Relaxed structures: Ir21B6Sn2

Hydrostatic pressure was applied to Ir21B6Sn2. The atoms and the lattice relaxed at each pressure.

Ir21B6Sn2 (Fm-3m), at 5 GPa, relaxed in r2SCAN (VASP):
{"group": "Fm-3m", "cell": {"a": 11.44}, "sites": [["B", "24e", 0, 0, 0.2796], ["Ir", "4a", 0, 0, 0], ["Ir", "32f", 0.1187, 0.1187, 0.3813], ["Ir", "48h", 0, 0.1668, 0.1668], ["Sn", "8c", 0.25, 0.25, 0.25]]}

Ir21B6Sn2 (Fm-3m), at 5 GPa, relaxed in PBEsol (VASP):
{"group": "Fm-3m", "cell": {"a": 11.392}, "sites": [["B", "24e", 0, 0, 0.2787], ["Ir", "4a", 0, 0, 0], ["Ir", "32f", 0.1187, 0.1187, 0.3813], ["Ir", "48h", 0, 0.167, 0.167], ["Sn", "8c", 0.25, 0.25, 0.25]]}

Ir21B6Sn2 (Fm-3m), at 10 GPa, relaxed in r2SCAN (VASP):
{"group": "Fm-3m", "cell": {"a": 11.388}, "sites": [["B", "24e", 0, 0, 0.2793], ["Ir", "4a", 0, 0, 0], ["Ir", "32f", 0.1187, 0.1187, 0.3813], ["Ir", "48h", 0, 0.167, 0.167], ["Sn", "8c", 0.25, 0.25, 0.25]]}

Ir21B6Sn2 (Fm-3m), at 10 GPa, relaxed in PBEsol (VASP):
{"group": "Fm-3m", "cell": {"a": 11.341}, "sites": [["B", "24e", 0, 0, 0.2785], ["Ir", "4a", 0, 0, 0], ["Ir", "32f", 0.1187, 0.1187, 0.3813], ["Ir", "48h", 0, 0.1671, 0.1671], ["Sn", "8c", 0.25, 0.25, 0.25]]}

Ir21B6Sn2 (Fm-3m), at 20 GPa, relaxed in r2SCAN (VASP):
{"group": "Fm-3m", "cell": {"a": 11.294}, "sites": [["B", "24e", 0, 0, 0.2788], ["Ir", "4a", 0, 0, 0], ["Ir", "32f", 0.1188, 0.1188, 0.3812], ["Ir", "48h", 0, 0.1673, 0.1673], ["Sn", "8c", 0.25, 0.25, 0.25]]}

Ir21B6Sn2 (Fm-3m), at 20 GPa, relaxed in PBEsol (VASP):
{"group": "Fm-3m", "cell": {"a": 11.249}, "sites": [["B", "24e", 0, 0, 0.2781], ["Ir", "4a", 0, 0, 0], ["Ir", "32f", 0.1187, 0.1187, 0.3813], ["Ir", "48h", 0, 0.1674, 0.1674], ["Sn", "8c", 0.25, 0.25, 0.25]]}
